Relaxed structures: CaGe2

Films of CaGe2 with (11-20) faces were cut to different thicknesses. Each has the bulk's composition, and bare surfaces. The in-plane lattice was held at the bulk's, and all atoms relaxed.

The (11-20) surface of CaGe2 (R-3m), 4.0 Å film, relaxed in PBEsol (VASP):
12
Lattice="10.2321 0.0016 0 -1.5563 6.7319 0 0 0 14.9954" pbc="T T F"
Ge 9.887 1.163 6.345
Ge -1.211 5.57 6.345
Ca 7.37 2.963 6.578
Ca 1.306 3.771 6.578
Ge 3.853 2.26 6.995
Ge 4.823 4.473 6.995
Ge 5.601 1.107 8
Ge 3.075 5.626 8
Ca 2.084 0.405 8.418
Ca 6.592 6.329 8.418
Ge -0.433 2.204 8.65
Ge 9.108 4.529 8.65

The (11-20) surface of CaGe2 (R-3m), 6.0 Å film, relaxed in PBEsol (VASP):
18
Lattice="10.2321 0.0016 0 -1.5563 6.7319 0 0 0 16.9907" pbc="T T F"
Ge 9.882 1.217 6.215
Ge -1.206 5.516 6.215
Ca 7.296 2.959 6.552
Ca 1.38 3.775 6.552
Ge 3.853 2.184 7.095
Ge 4.822 4.55 7.095
Ca 1.984 0.396 8.495
Ge 5.628 1.197 8.495
Ge -0.474 2.174 8.495
Ge 9.15 4.56 8.495
Ge 3.048 5.536 8.495
Ca 6.692 6.338 8.495
Ge 3.853 2.184 9.896
Ge 4.822 4.55 9.896
Ca 7.296 2.959 10.439
Ca 1.38 3.775 10.439
Ge 9.882 1.217 10.776
Ge -1.206 5.516 10.776

The (11-20) surface of CaGe2 (R-3m), 8.0 Å film, relaxed in PBEsol (VASP):
24
Lattice="10.2321 0.0016 0 -1.5563 6.7319 0 0 0 18.9861" pbc="T T F"
Ge 9.781 1.149 6.177
Ge -1.105 5.585 6.177
Ca 7.164 2.906 6.557
Ca 1.511 3.827 6.557
Ge 3.931 2.224 6.917
Ge 4.744 4.509 6.917
Ca 2.171 0.419 8.44
Ge -0.251 2.231 8.402
Ge 8.927 4.502 8.402
Ca 6.505 6.314 8.44
Ge 5.487 1.232 8.567
Ge 3.189 5.502 8.567
Ge 3.967 2.136 10.419
Ge 4.709 4.598 10.419
Ca 7.283 2.948 10.546
Ca 1.393 3.785 10.546
Ge 9.705 1.136 10.584
Ge -1.029 5.597 10.584
Ge 5.523 1.143 12.07
Ge 3.153 5.59 12.07
Ca 2.29 0.461 12.429
Ca 6.386 6.272 12.429
Ge -0.327 2.219 12.809
Ge 9.003 4.515 12.809
